Crystal record: VAl2Ge (P4/mmm)

VAl2Ge was derived from HfZn2Ga (P4/mmm) by replacing Ga by Ge, then replacing Hf by V, then replacing Zn by Al.

We optimised the atoms and lattice with plane-wave PBEsol in GPAW, keeping the symmetry. For comparison we relaxed it with the machine-learned potential SevenNet-l3i5, r2SCAN (our DFT code) and PBE (our DFT code).

Computing times, on virtual CPUs of a shared Intel Xeon (Granite Rapids) server
Method | k-points | One run
PBEsol (GPAW) | 10×10×10 | not given
PBE (our DFT code) | 10×10×10 | 76 s on 1 CPU
r2SCAN (our DFT code) | 10×10×10 | 2.1 min on 1 CPU
SevenNet-l3i5 | n/a | under 1 s on 1 CPU
One run is the wall time to compute the 4-atom cell from scratch, at fixed geometry with those k-points, plus any analysis of its bands, orbitals and charges, which differs between methods.

The density of states is a broadened average over interpolated bands, and can be 20% or more from the value at the Fermi level itself. The Fermi velocity is from interpolated bands, which at times puts it 10 to 20% too low. Bulk VAl2Ge was computed with parallel spins. At its relaxed geometry under PBEsol, the lower of two antiparallel starts ends about 25 meV per magnetic atom higher, and no other order was tried.

data_VAl2Ge
_symmetry_space_group_name_H-M 'P4/mmm'
_symmetry_Int_Tables_number 123
_cell_length_a 4.013
_cell_length_b 4.013
_cell_length_c 3.656
_cell_angle_alpha 90
_cell_angle_beta 90
_cell_angle_gamma 90
loop_
_atom_site_label
_atom_site_fract_x
_atom_site_fract_y
_atom_site_fract_z
Al1 0 0.5 0.5
Ge1 0 0 0
V1 0.5 0.5 0

Property | PBEsol | SevenNet-l3i5 | r2SCAN | PBE
Formation energy (eV/atom) | −0.034 | −0.075 | −0.055 | −0.012
Spin moment per atom (μB) | 0.32 | n/a | 0.39 | 0.33
Volume per atom (Å³) | 14.72 | 15.00 | 14.80 | 15.11
Bulk modulus (GPa) | n/a | 115 | n/a | n/a
Density of states at E_F (states/eV per atom) | 0.61 | n/a | 0.51 | 0.59
Mean Fermi velocity (10⁵ m/s) | 3.9 | n/a | 4.7 | 4.0

It has no band gap in PBEsol, and the states at the Fermi level are mainly V d.

At 0 K, SevenNet-l3i5 finds it unstable, with imaginary vibration in a supercell of 32 atoms (down to 65i cm⁻¹).